Relaxed structures: Fe2Hf3Si4

One point defect at a time was put into Fe2Hf3Si4: Fe-on-Si antisite (next to 1 Fe and 2 Si); Fe vacancy. The perfect cell has 36 atoms. Its lattice was held, and the atoms relaxed.

Fe2Hf3Si4 (C2/m), relaxed in PBEsol:
{"group": "C2/m", "cell": {"a": 9.691, "b": 3.892, "c": 7.424, "beta": 108.93}, "sites": [["Fe", "4i", 0.1861, 0.5, 0.3632], ["Hf", "2a", 0, 0, 0], ["Hf", "4i", 0.1266, 0.5, 0.6925], ["Si", "4i", 0.09, 0, 0.4024], ["Si", "4i", 0.215, 0.5, 0.0763]]}

A neutral Fe-on-Si antisite (next to 1 Fe and 2 Si) in Fe2Hf3Si4 (C2/m), 36-atom cell, spin-polarized, relaxed in PBEsol:
36
Lattice="0 7.7839 0 2.4013 -3.8919 -7.0251 -9.6907 0 0.01" pbc="T T T"
Hf 2.372 0 -7.02
Hf -7.254 3.892 -7.005
Si -5.363 -1.897 -6.503
Si -0.508 0 -6.48
Si -5.363 1.897 -6.503
Si -0.607 3.892 -6.501
Hf 0.442 -1.967 -4.862
Hf -4.415 0 -4.912
Hf 0.442 1.967 -4.862
Hf -4.421 3.892 -4.862
Fe -6.357 -1.949 -4.468
Fe -1.507 0 -4.476
Fe -6.357 1.949 -4.468
Fe -1.517 3.892 -4.462
Si -2.534 -1.945 -4.191
Si -7.37 0 -4.189
Si -2.534 1.945 -4.191
Si -7.37 3.892 -4.186
Si 0.106 0 -2.832
Si -4.751 1.947 -2.836
Si 0.11 3.892 -2.823
Si -4.751 5.837 -2.836
Fe -5.766 0 -2.53
Fe -0.919 1.947 -2.547
Fe -5.775 3.892 -2.5
Fe -0.919 5.837 -2.547
Hf -2.874 0 -2.165
Hf -7.708 1.948 -2.134
Hf -2.879 3.892 -2.149
Hf -7.708 5.836 -2.134
Si -6.739 0 -0.51
Si -1.899 1.937 -0.53
Fe -6.852 3.892 -0.516
Si -1.899 5.847 -0.53
Hf -4.882 2.039 -0.006
Hf -4.882 5.745 -0.006

A neutral Fe vacancy in Fe2Hf3Si4 (C2/m), 36-atom cell, relaxed in PBEsol:
35
Lattice="0 7.7839 0 2.4013 -3.8919 -7.0251 -9.6907 0 0.01" pbc="T T T"
Hf -2.426 -2.011 -6.971
Hf -2.426 2.011 -6.971
Hf -7.274 3.892 -6.99
Si -5.365 -1.911 -6.492
Si -0.563 0 -6.5
Si -5.365 1.911 -6.492
Si -0.49 3.892 -6.488
Hf 0.426 -1.926 -4.867
Hf -4.417 0 -4.855
Hf 0.426 1.926 -4.867
Hf -4.465 3.892 -4.823
Fe -6.395 -1.93 -4.495
Fe -1.519 0 -4.476
Fe -6.395 1.93 -4.495
Fe -1.489 3.892 -4.486
Si -2.56 -1.953 -4.178
Si -7.407 0 -4.192
Si -2.56 1.953 -4.178
Si -7.301 3.892 -4.162
Si 0.085 0 -2.813
Si -4.852 2.07 -2.792
Si 0.119 3.892 -2.821
Si -4.852 5.714 -2.792
Fe -5.759 0 -2.555
Fe -0.934 1.956 -2.554
Fe -0.934 5.828 -2.554
Hf -2.903 0 -2.161
Hf -7.716 1.951 -2.157
Hf -2.896 3.892 -2.161
Hf -7.716 5.833 -2.157
Si -6.56 3.892 -0.665
Si -6.765 0 -0.521
Si -1.892 1.944 -0.536
Si -1.892 5.84 -0.536
Hf -0.001 3.892 -0.004
